Relaxed structures: MgCd3HgTe5

Films of MgCd3HgTe5 with (100) faces were cut to different thicknesses. Each has the bulk's composition, and bare surfaces. Indices refer to the conventional cell of the ordered crystal (Imm2). On the tetragonal axes of the simpler crystal in which Mg and Cd aren't told apart, (100) is of the type {100}. The in-plane lattice was held at the bulk's, and all atoms relaxed.

The (100) surface of MgCd3HgTe5 (Imm2), 4.7 Å film, relaxed in PBE:
20
Lattice="4.682 0 0 0 32.8466 0 0 0 15.341" pbc="T T F"
Te 0 2.001 6.225
Te 0 8.318 6.246
Te 0 21.657 6.195
Te 0 15.066 6.298
Te 0 28.09 6.316
Cd 2.341 3.143 7.32
Cd 2.341 9.497 7.281
Mg 2.341 22.703 7.261
Cd 2.341 29.287 7.335
Hg 2.341 16.26 7.351
Cd 0 12.863 8.006
Cd 0 19.566 8.021
Hg 0 32.683 7.99
Mg 0 6.28 8.08
Cd 0 25.92 8.06
Te 2.341 11.667 9.024
Te 2.341 31.489 9.043
Te 2.341 5.234 9.146
Te 2.341 18.424 9.116
Te 2.341 24.741 9.095

The (100) surface of MgCd3HgTe5 (Imm2), 7.0 Å film, relaxed in PBE:
30
Lattice="4.682 0 0 0 32.8466 0 0 0 17.6819" pbc="T T F"
Te 0 1.645 6.289
Te 0 14.809 6.327
Te 0 21.443 6.311
Te 0 27.883 6.323
Te 0 8.152 6.37
Cd 2.341 3.029 6.974
Cd 2.341 9.538 7.039
Hg 2.341 16.198 7.024
Mg 2.341 22.751 6.952
Cd 2.341 29.267 7.007
Hg 0 0.344 8.841
Te 2.341 5.149 8.841
Mg 0 6.792 8.841
Te 2.341 11.714 8.841
Cd 0 13.444 8.841
Te 2.341 18.371 8.841
Cd 0 20.101 8.841
Te 2.341 24.791 8.841
Cd 0 26.517 8.841
Te 2.341 31.411 8.841
Cd 2.341 9.538 10.643
Cd 2.341 3.029 10.707
Hg 2.341 16.198 10.658
Mg 2.341 22.751 10.73
Cd 2.341 29.267 10.675
Te 0 8.152 11.312
Te 0 1.645 11.393
Te 0 14.809 11.355
Te 0 21.443 11.37
Te 0 27.883 11.359

The (100) surface of MgCd3HgTe5 (Imm2), 9.4 Å film, relaxed in PBE:
40
Lattice="4.682 0 0 0 32.8466 0 0 0 20.0229" pbc="T T F"
Te 0 1.717 6.237
Te 0 14.826 6.246
Te 0 8.171 6.288
Te 0 21.463 6.278
Te 0 27.89 6.304
Cd 2.341 3.01 7.12
Cd 2.341 9.472 7.12
Hg 2.341 16.131 7.112
Mg 2.341 22.654 7.143
Cd 2.341 29.197 7.149
Hg 0 0.16 8.59
Cd 0 13.295 8.623
Cd 0 19.886 8.617
Mg 0 6.71 8.661
Cd 0 26.398 8.705
Te 2.341 11.633 8.915
Te 2.341 5.122 8.959
Te 2.341 18.245 8.962
Te 2.341 24.726 8.987
Te 2.341 31.336 8.963
Te 0 8.303 11.036
Te 0 1.822 11.061
Te 0 14.913 11.06
Te 0 21.545 11.064
Te 0 28.057 11.108
Cd 2.341 9.975 11.318
Cd 2.341 3.463 11.406
Hg 2.341 16.584 11.433
Mg 2.341 23.133 11.362
Cd 2.341 29.718 11.4
Mg 0 6.231 12.879
Cd 0 12.774 12.874
Cd 0 19.434 12.903
Cd 0 25.895 12.903
Hg 0 32.554 12.911
Te 2.341 5.04 13.745
Te 2.341 11.467 13.719
Te 2.341 24.594 13.735
Te 2.341 18.14 13.786
Te 2.341 31.249 13.777
